Ti3Ru2Sn3 (P-62m)

The starting structure is a calculated one from the Alexandria database (agm002322303).

Method
Structure relaxed by r2SCAN in our DFT code. Also run on that structure: the hybrid HSE06 (our DFT code). Relaxed separately: PBEsol (our DFT code) and the machine-learned potential MACE-MPA-0.

Computing times, on virtual CPUs of a shared AMD EPYC server
Method | k-points | One run
r2SCAN (our DFT code) | 6×6×11 | 55 s on 1 CPU
r2SCAN (VASP) | 6×6×11 | not given
PBEsol (our DFT code) | 6×6×11 | 38 s on 1 CPU
r2SCAN (our DFT code, second run) | 6×6×11 | 2.3 min on 1 CPU
TM (VASP) | 6×6×11 | not given
HSE06 (our DFT code) | 6×6×10 | 2 min on 8 CPUs
MACE-MPA-0 | n/a | under 1 s on 1 CPU
One run is the wall time to compute the 8-atom cell from scratch, at fixed geometry with those k-points, plus any analysis of its bands, orbitals and charges, which differs between methods.

HSE06 tends to make a metal's bands too wide and its moments too large, so a GGA is often nearer to measurement. The density of states is a broadened average over interpolated bands, and can be 20% or more from the value at the Fermi level itself.

Structure
data_Ti3Ru2Sn3
_symmetry_space_group_name_H-M 'P-62m'
_symmetry_Int_Tables_number 189
_cell_length_a 7.289
_cell_length_b 7.289
_cell_length_c 3.084
_cell_angle_alpha 90
_cell_angle_beta 90
_cell_angle_gamma 120
loop_
_atom_site_label
_atom_site_fract_x
_atom_site_fract_y
_atom_site_fract_z
Ti1 0 0.5986 0
Ru1 0.3333 0.6667 0.5
Sn1 0 0.253 0.5

Stability
At 0 K, PBEsol finds no imaginary vibration at the zone centre.

Properties
Property | r2SCAN | HSE06 | PBEsol | MACE-MPA-0
Formation energy (eV/atom) | −0.423 | n/a | −0.439 | −0.402
Volume per atom (Å³) | 17.74 | n/a | 17.37 | 17.72
Bulk modulus (GPa) | n/a | n/a | 144 | 126
Density of states at E_F (states/eV per atom) | 0.42 | 0.32 | 0.47 | n/a
Shear modulus (GPa) | n/a | n/a | 67 | 52
Debye temperature from elasticity (K) | n/a | n/a | 362 | 321
Highest phonon at Γ (cm⁻¹) | n/a | n/a | 239 | 217

It has no band gap in r2SCAN, and the states at the Fermi level are mainly Ti d and Ru d. It has none in HSE06 either.